Computed properties of Fe2CoPtB2 (Fmm2)

This crystal was built from Fe2CoNiB2 (Fmm2; itself made from Ni2B by substitution) by replacing Ni by Pt.

The geometry is from LDA (VASP, 520 eV cutoff) under symmetry constraints. Single-point runs followed with r2SCAN (VASP) and all-electron PBE (FLEUR). Values from the machine-learned potential MACE-MPA-0 follow a separate relaxation.

Computing times, on virtual CPUs of a shared server
Method | k-points | One run
LDA (VASP) | 12×12×12 | not given
PBE (FLEUR) | 12×12×12 | 35 min on 8 CPUs
r2SCAN (VASP) | 12×12×12 | not given
MACE-MPA-0 | n/a | under 1 s on 1 CPU
One run is the wall time to compute the 6-atom cell from scratch, at fixed geometry with those k-points, plus any analysis of its bands, orbitals and charges, which differs between methods.

The density of states is a broadened average over interpolated bands, and can be 20% or more from the value at the Fermi level itself. Bulk Fe2CoPtB2 was computed with parallel spins. At its relaxed geometry under LDA, one antiparallel start ends about 35 meV per magnetic atom higher, and no other order was tried.

Orthorhombic, Fmm2 (No. 42), with a = 4.321 Å, b = 7.092 Å, c = 7.270 Å
B 8b (1/4, 1/4, 0.243)
Fe 8c (0, 0.169, 0.001)
Co 4a (0, 0, 0.673)
Pt 4a (0, 0, 0.339)

At 0 K, MACE-MPA-0 finds it unstable against strain.

Formation energy (eV/atom): LDA gives −0.227, MACE-MPA-0 gives −0.206
Spin moment per atom (μB): LDA gives 0.71, r2SCAN gives 1.05, PBE gives 0.84
Volume per atom (Å³): LDA gives 9.28, MACE-MPA-0 gives 9.80
Density of states at E_F (states/eV per atom): LDA gives 1.04, r2SCAN gives 0.48, PBE gives 0.84

It has no band gap in LDA, and the states at the Fermi level are mainly Fe d and Co d. In Quantum ESPRESSO, LDA gives a spin moment per atom of 0.79 μB and a density of states at E_F of 0.94 states/eV per atom.